Computed properties of Mo2IrCu (P4mm)

Mo2IrCu was derived from Mo2RuCu (P4mm; itself made from TiCu by substitution) by replacing Ru by Ir.

r2SCAN: meta-GGA DFT (our DFT code), gave the structure
PBEsol: plane-wave DFT (our DFT code), relaxed for itself
PET-OMat-S: machine-learned potential, relaxed for itself

Computing times, on virtual CPUs of a shared Intel Xeon (Granite Rapids) server
Method | k-points | One run
r2SCAN (our DFT code) | 11×11×7 | 64 s on 1 CPU
r2SCAN (VASP) | 11×11×7 | not given
PBEsol (our DFT code) | 11×11×7 | 42 s on 1 CPU
PET-OMat-S | n/a | under 1 s on 1 CPU
One run is the wall time to compute the 4-atom cell from scratch, at fixed geometry with those k-points, plus any analysis of its bands, orbitals and charges, which differs between methods.

A machine-learned potential finds that this structure, once disturbed, distorts and gains at least 60 meV per atom. The density of states is a broadened average over interpolated bands, and can be 20% or more from the value at the Fermi level itself. The Fermi velocity is from interpolated bands, which at times puts it 10 to 20% too low.

Tetragonal, P4mm (No. 99), with a = 3.195 Å, c = 5.636 Å
Cu 1b (1/2, 1/2, 0.122)
Mo 1a (0, 0, 0.363), 1b (1/2, 1/2, 0.622)
Ir 1a (0, 0, 0.893)

At 0 K, PBEsol finds it unstable against strain. In r2SCAN it is unstable against its elements.

Property | r2SCAN | PBEsol | PET-OMat-S
Formation energy (eV/atom) | 0.148 | 0.156 | 0.131
Volume per atom (Å³) | 14.39 | 14.16 | 14.59
Density of states at E_F (states/eV per atom) | 1.17 | 1.19 | n/a
Highest phonon at Γ (cm⁻¹) | n/a | 217 | 213
Mean Fermi velocity (10⁵ m/s) | 2.3 | 2.2 | n/a

It has no band gap in r2SCAN, and the states at the Fermi level are mainly Mo d and Ir d.